Relaxed structures: ZrWC2

In ZrWC2, every Zr atom was replaced by Ti or Hf. Each began in the structure of ZrWC2, and the atoms and the lattice relaxed within its symmetry.

ZrWC2 (R-3m), relaxed in LDA (our DFT code):
{"group": "R-3m", "cell": {"a": 3.15, "c": 15.481}, "sites": [["C", "6c", 0, 0, 0.244], ["W", "3b", 0, 0, 0.5], ["Zr", "3a", 0, 0, 0]]}

ZrWC2 (R-3m), relaxed in AM05 (VASP):
{"group": "R-3m", "cell": {"a": 3.164, "c": 15.545}, "sites": [["C", "6c", 0, 0, 0.244], ["W", "3b", 0, 0, 0.5], ["Zr", "3a", 0, 0, 0]]}

TiWC2 (R-3m), relaxed in LDA (our DFT code):
{"group": "R-3m", "cell": {"a": 3.024, "c": 14.888}, "sites": [["C", "6c", 0, 0, 0.2509], ["Ti", "3a", 0, 0, 0], ["W", "3b", 0, 0, 0.5]]}

TiWC2 (R-3m), relaxed in AM05 (VASP):
{"group": "R-3m", "cell": {"a": 3.039, "c": 14.965}, "sites": [["C", "6c", 0, 0, 0.2508], ["Ti", "3a", 0, 0, 0], ["W", "3b", 0, 0, 0.5]]}

HfWC2 (R-3m), unstable to distortion according to a learned potential, relaxed in LDA (our DFT code):
{"group": "R-3m", "cell": {"a": 3.129, "c": 15.382}, "sites": [["C", "6c", 0, 0, 0.2457], ["Hf", "3a", 0, 0, 0], ["W", "3b", 0, 0, 0.5]]}

HfWC2 (R-3m), unstable to distortion according to a learned potential, relaxed in AM05 (VASP):
{"group": "R-3m", "cell": {"a": 3.142, "c": 15.444}, "sites": [["C", "6c", 0, 0, 0.2457], ["Hf", "3a", 0, 0, 0], ["W", "3b", 0, 0, 0.5]]}

TiWC2 (R-3m), held on the lattice of ZrWC2, relaxed in LDA (our DFT code):
{"group": "R-3m", "cell": {"a": 3.15, "c": 15.481}, "sites": [["C", "6c", 0, 0, 0.2491], ["Ti", "3a", 0, 0, 0], ["W", "3b", 0, 0, 0.5]]}

TiWC2 (R-3m), held on the lattice of ZrWC2, relaxed in AM05 (VASP):
{"group": "R-3m", "cell": {"a": 3.164, "c": 15.544}, "sites": [["C", "6c", 0, 0, 0.249], ["Ti", "3a", 0, 0, 0], ["W", "3b", 0, 0, 0.5]]}

TiWC2 (R-3m), held on the lattice of ZrWC2, relaxed in r2SCAN (our DFT code):
{"group": "R-3m", "cell": {"a": 3.188, "c": 15.662}, "sites": [["C", "6c", 0, 0, 0.2487], ["Ti", "3a", 0, 0, 0], ["W", "3b", 0, 0, 0.5]]}
